Relaxed structures: Zr2MoCu

In Zr2MoCu, one Mo atom in 8 was replaced by V or W. All runs used one cell of 32 atoms, in which the atoms and the lattice relaxed.

Zr2MoCu (Fm-3m), relaxed in HISS:
{"group": "Fm-3m", "cell": {"a": 6.593}, "sites": [["Cu", "4b", 0, 0, 0.5], ["Mo", "4a", 0, 0, 0], ["Zr", "8c", 0.25, 0.25, 0.25]]}

Zr2MoCu (Fm-3m), relaxed in HSE06:
{"group": "Fm-3m", "cell": {"a": 6.591}, "sites": [["Cu", "4b", 0, 0, 0.5], ["Mo", "4a", 0, 0, 0], ["Zr", "8c", 0.25, 0.25, 0.25]]}

V substituting for Mo in Zr2MoCu (Fm-3m), 1 in 8, spin-polarized, relaxed in r2SCAN:
{"group": "Fm-3m", "cell": {"a": 13.202}, "sites": [["Cu", "8c", 0.25, 0.25, 0.25], ["Cu", "24e", 0, 0, 0.2447], ["Mo", "4b", 0, 0, 0.5], ["Mo", "24d", 0, 0.25, 0.25], ["V", "4a", 0, 0, 0], ["Zr", "32f", 0.1243, 0.1243, 0.3757], ["Zr", "32f", 0.127, 0.127, 0.127]]}

V substituting for Mo in Zr2MoCu (Fm-3m), 1 in 8, spin-polarized, relaxed in PBEsol:
{"group": "Fm-3m", "cell": {"a": 13.052}, "sites": [["Cu", "8c", 0.25, 0.25, 0.25], ["Cu", "24e", 0, 0, 0.248], ["Mo", "4b", 0, 0, 0.5], ["Mo", "24d", 0, 0.25, 0.25], ["V", "4a", 0, 0, 0], ["Zr", "32f", 0.1247, 0.1247, 0.3753], ["Zr", "32f", 0.1253, 0.1253, 0.1253]]}

V substituting for Mo in Zr2MoCu (Fm-3m), 1 in 8, spin-polarized, relaxed in HISS:
{"group": "Fm-3m", "cell": {"a": 13.211}, "sites": [["Cu", "8c", 0.25, 0.25, 0.25], ["Cu", "24e", 0, 0, 0.2446], ["Mo", "4b", 0, 0, 0.5], ["Mo", "24d", 0, 0.25, 0.25], ["V", "4a", 0, 0, 0], ["Zr", "32f", 0.1243, 0.1243, 0.3757], ["Zr", "32f", 0.1277, 0.1277, 0.1277]]}

V substituting for Mo in Zr2MoCu (Fm-3m), 1 in 8, spin-polarized, relaxed in HSE06:
{"group": "Fm-3m", "cell": {"a": 13.202}, "sites": [["Cu", "8c", 0.25, 0.25, 0.25], ["Cu", "24e", 0, 0, 0.2442], ["Mo", "4b", 0, 0, 0.5], ["Mo", "24d", 0, 0.25, 0.25], ["V", "4a", 0, 0, 0], ["Zr", "32f", 0.1243, 0.1243, 0.3757], ["Zr", "32f", 0.1275, 0.1275, 0.1275]]}

W substituting for Mo in Zr2MoCu (Fm-3m), 1 in 8, relaxed in r2SCAN:
{"group": "Fm-3m", "cell": {"a": 13.194}, "sites": [["Cu", "8c", 0.25, 0.25, 0.25], ["Cu", "24e", 0, 0, 0.2493], ["Mo", "4b", 0, 0, 0.5], ["Mo", "24d", 0, 0.25, 0.25], ["W", "4a", 0, 0, 0], ["Zr", "32f", 0.1248, 0.1248, 0.3752], ["Zr", "32f", 0.1252, 0.1252, 0.1252]]}

W substituting for Mo in Zr2MoCu (Fm-3m), 1 in 8, relaxed in PBEsol:
{"group": "Fm-3m", "cell": {"a": 13.067}, "sites": [["Cu", "8c", 0.25, 0.25, 0.25], ["Cu", "24e", 0, 0, 0.2494], ["Mo", "4b", 0, 0, 0.5], ["Mo", "24d", 0, 0.25, 0.25], ["W", "4a", 0, 0, 0], ["Zr", "32f", 0.1248, 0.1248, 0.3752], ["Zr", "32f", 0.1252, 0.1252, 0.1252]]}

W substituting for Mo in Zr2MoCu (Fm-3m), 1 in 8, relaxed in HISS:
{"group": "Fm-3m", "cell": {"a": 13.189}, "sites": [["Cu", "8c", 0.25, 0.25, 0.25], ["Cu", "24e", 0, 0, 0.249], ["Mo", "4b", 0, 0, 0.5], ["Mo", "24d", 0, 0.25, 0.25], ["W", "4a", 0, 0, 0], ["Zr", "32f", 0.1248, 0.1248, 0.3752], ["Zr", "32f", 0.1252, 0.1252, 0.1252]]}

W substituting for Mo in Zr2MoCu (Fm-3m), 1 in 8, relaxed in HSE06:
{"group": "Fm-3m", "cell": {"a": 13.185}, "sites": [["Cu", "8c", 0.25, 0.25, 0.25], ["Cu", "24e", 0, 0, 0.2491], ["Mo", "4b", 0, 0, 0.5], ["Mo", "24d", 0, 0.25, 0.25], ["W", "4a", 0, 0, 0], ["Zr", "32f", 0.1248, 0.1248, 0.3752], ["Zr", "32f", 0.1252, 0.1252, 0.1252]]}
